Computed properties of Ag3Ga2 (R-3)

The starting structure is a calculated one from the Alexandria database (agm003287135).

How was it computed?
r2SCAN: meta-GGA DFT (our DFT code), gave the structure
PBEsol: plane-wave DFT (our DFT code), relaxed for itself
PET-MAD-S 1.6: machine-learned potential, relaxed for itself

Computing times, on virtual CPUs of a shared AMD EPYC server
Method | k-points | One run
r2SCAN (our DFT code) | 5×5×5 | 96 s on 1 CPU
r2SCAN (VASP) | 5×5×5 | not given
PBEsol (our DFT code) | 5×5×5 | 60 s on 1 CPU
MS-PBEl (VASP) | 5×5×5 | not given
r2SCAN+SOC (our DFT code) | 5×5×5 | 84 s on 4 CPUs
HSE06 (our DFT code) | 5×5×5 | 2.4 min on 8 CPUs
HISS (our DFT code) | 5×5×5 | 64 s on 8 CPUs
PET-MAD-S 1.6 | n/a | under 1 s on 1 CPU
One run is the wall time to compute the 15-atom cell from scratch, at fixed geometry with those k-points, plus any analysis of its bands, orbitals and charges, which differs between methods.

The density of states is a broadened average over interpolated bands, and can be 20% or more from the value at the Fermi level itself.

Where are the atoms?
The crystal is trigonal (R-3). Its primitive cell in POSCAR format:
Ag3Ga2
1.0
3.746 2.1628 5.4508
-3.746 2.1628 5.4508
0 -4.3255 5.4508
Ga Ag
6 9
Direct
0.9218 0.1316 0.6147
0.0782 0.8684 0.3853
0.6147 0.9218 0.1316
0.3853 0.0782 0.8684
0.1316 0.6147 0.9218
0.8684 0.3853 0.0782
0 0 0
0.2572 0.2572 0.2572
0.7428 0.7428 0.7428
0.4254 0.6173 0.1634
0.5746 0.3827 0.8366
0.1634 0.4254 0.6173
0.8366 0.5746 0.3827
0.6173 0.1634 0.4254
0.3827 0.8366 0.5746

What is known of its stability?
At 0 K, PBEsol finds no imaginary vibration at the zone centre, though PET-MAD-S 1.6 finds almost no stiffness against one strain. In r2SCAN it is unstable against its elements.

What does the calculation predict?
Formation energy (eV/atom): r2SCAN gives 0.069, PBEsol gives 0.017, PET-MAD-S 1.6 gives 0.080
Volume per atom (Å³): r2SCAN gives 17.66, PBEsol gives 17.12, PET-MAD-S 1.6 gives 17.77
Bulk modulus (GPa): PBEsol gives 91
Density of states within 0.4 eV of E_F (states/eV per atom): r2SCAN gives 0.24, PBEsol gives 0.25

It has no band gap in r2SCAN. It has none in HSE06 or HISS either. With 7×7×7 k-points in place of 5×5×5, r2SCAN gives a density of states within 0.4 eV of E_F of 0.26 states/eV per atom.